Relaxed structures: MgCuZn2Se4

In MgCuZn2Se4, every Mg atom was replaced by Ca, Ni or Cd. Each began in the structure of MgCuZn2Se4, and the atoms and the lattice relaxed within its symmetry.

MgCuZn2Se4 (I-42m), relaxed in LDA (SIESTA):
{"group": "I-42m", "cell": {"a": 5.586, "c": 11.325}, "sites": [["Cu", "2a", 0, 0, 0], ["Mg", "2b", 0, 0, 0.5], ["Se", "8i", 0.2352, 0.2352, 0.8718], ["Zn", "4d", 0, 0.5, 0.25]]}

CaCuZn2Se4 (I-42m), relaxed in PBEsol (GPAW):
{"group": "I-42m", "cell": {"a": 5.695, "c": 12.025}, "sites": [["Ca", "2b", 0, 0, 0.5], ["Cu", "2a", 0, 0, 0], ["Se", "8i", 0.2178, 0.2178, 0.864], ["Zn", "4d", 0, 0.5, 0.25]]}

CaCuZn2Se4 (I-42m), relaxed in LDA (SIESTA):
{"group": "I-42m", "cell": {"a": 5.656, "c": 11.83}, "sites": [["Ca", "2b", 0, 0, 0.5], ["Cu", "2a", 0, 0, 0], ["Se", "8i", 0.2191, 0.2191, 0.864], ["Zn", "4d", 0, 0.5, 0.25]]}

NiCuZn2Se4 (I-42m), relaxed in PBEsol (GPAW):
{"group": "I-42m", "cell": {"a": 5.407, "c": 11.295}, "sites": [["Cu", "2a", 0, 0, 0], ["Ni", "2b", 0, 0, 0.5], ["Se", "8i", 0.2434, 0.2434, 0.3816], ["Zn", "4d", 0, 0.5, 0.25]]}

NiCuZn2Se4 (I-42m), relaxed in LDA (SIESTA):
{"group": "I-42m", "cell": {"a": 5.345, "c": 11.198}, "sites": [["Cu", "2a", 0, 0, 0], ["Ni", "2b", 0, 0, 0.5], ["Se", "8i", 0.2431, 0.2431, 0.3812], ["Zn", "4d", 0, 0.5, 0.25]]}

CdCuZn2Se4 (I-42m), relaxed in PBEsol (GPAW):
{"group": "I-42m", "cell": {"a": 5.653, "c": 11.501}, "sites": [["Cd", "2b", 0, 0, 0.5], ["Cu", "2a", 0, 0, 0], ["Se", "8i", 0.2316, 0.2316, 0.871], ["Zn", "4d", 0, 0.5, 0.25]]}

CdCuZn2Se4 (I-42m), relaxed in LDA (SIESTA):
{"group": "I-42m", "cell": {"a": 5.594, "c": 11.372}, "sites": [["Cd", "2b", 0, 0, 0.5], ["Cu", "2a", 0, 0, 0], ["Se", "8i", 0.2318, 0.2318, 0.8705], ["Zn", "4d", 0, 0.5, 0.25]]}

CdCuZn2Se4 (I-42m), held on the lattice of MgCuZn2Se4, relaxed in r2SCAN (VASP):
{"group": "I-42m", "cell": {"a": 5.647, "c": 11.54}, "sites": [["Cd", "2b", 0, 0, 0.5], ["Cu", "2a", 0, 0, 0], ["Se", "8i", 0.231, 0.231, 0.8705], ["Zn", "4d", 0, 0.5, 0.25]]}

CdCuZn2Se4 (I-42m), held on the lattice of MgCuZn2Se4, relaxed in PBEsol (GPAW):
{"group": "I-42m", "cell": {"a": 5.615, "c": 11.5}, "sites": [["Cd", "2b", 0, 0, 0.5], ["Cu", "2a", 0, 0, 0], ["Se", "8i", 0.2316, 0.2316, 0.871], ["Zn", "4d", 0, 0.5, 0.25]]}

CdCuZn2Se4 (I-42m), held on the lattice of MgCuZn2Se4, relaxed in LDA (SIESTA):
{"group": "I-42m", "cell": {"a": 5.585, "c": 11.328}, "sites": [["Cd", "2b", 0, 0, 0.5], ["Cu", "2a", 0, 0, 0], ["Se", "8i", 0.2318, 0.2318, 0.8705], ["Zn", "4d", 0, 0.5, 0.25]]}
